Crystal record: Zr5Fe4Pd (P4/mmm)

This crystal was built from Hf5Fe4Pd (P4/mmm) by replacing Hf by Zr.

The geometry is from PBEsol (VASP, 500 eV cutoff) under symmetry constraints. Values from the machine-learned potential MACE-MPA-0, r2SCAN (VASP) and rMS-RPBEl (VASP) follow a separate relaxation.

Computing times, on virtual CPUs of a shared AMD EPYC server
Method | k-points | One run
PBEsol (VASP) | 11×11×2 | 4.3 min on 8 CPUs
r2SCAN (VASP) | 11×11×2 | 5.3 min on 16 CPUs
rMS-RPBEl (VASP) | 11×11×2 | 4.6 min on 16 CPUs
MACE-MPA-0 | n/a | under 1 s on 1 CPU
One run is the wall time to compute the 10-atom cell from scratch, at fixed geometry with those k-points, plus any analysis of its bands, orbitals and charges, which differs between methods.

Optical values are for the mean permittivity over polarisations, from direct transitions, broadened by 0.1 eV or more, and lack excitons, local fields and phonons. They have a k-mesh of their own (16×16×4), which can leave them a few per cent off. Free electrons have Gaussian fillings of 0.2 eV here, and an assumed damping of 0.1 eV. In tests on known metals, the reflectance of orange or red light was typically 5 points off, but up to 30 in coloured ones such as copper and gold. In tests on known crystals, the index and extinction at 193 nm were typically 0.1 off, and at times 0.6. rMS-RPBEl is a regularised meta-GGA “made simple”, meant for molecules on metals. The density of states is a broadened average over interpolated bands, and can be 20% or more from the value at the Fermi level itself. The spins were started parallel, and another order may lie lower.

The crystal is tetragonal (P4/mmm). Its primitive cell in fractional coordinates:
a, b, c = 3.105, 3.105, 16.409 Å; α, β, γ = 90°, 90°, 90°
Fe 0.5 0.5 0.096
Fe 0.5 0.5 0.904
Fe 0.5 0.5 0.2888
Fe 0.5 0.5 0.7112
Pd 0.5 0.5 0.5
Zr 0 0 0
Zr 0 0 0.1919
Zr 0 0 0.8081
Zr 0 0 0.3849
Zr 0 0 0.6151

Property | Method and value
Formation energy (eV/atom) | PBEsol gives −0.322, MACE-MPA-0 gives −0.267
Spin moment per atom (μB) | PBEsol gives 0.03, r2SCAN gives 0.34, rMS-RPBEl gives 0.17
Volume per atom (Å³) | PBEsol gives 15.82, MACE-MPA-0 gives 16.63
Reflectance at 589 nm (%) | PBEsol gives 56.5
Refractive index at 589 nm | PBEsol gives 3.86
Extinction coefficient at 193 nm | PBEsol gives 2.68
Bulk modulus (GPa) | MACE-MPA-0 gives 125
Density of states at E_F (states/eV per atom) | PBEsol gives 0.64, r2SCAN gives 0.81, rMS-RPBEl gives 0.65

It has no band gap in PBEsol, and the states at the Fermi level are mainly Fe d and Zr d.

At 0 K, MACE-MPA-0 finds no imaginary vibration in a supercell of 40 atoms.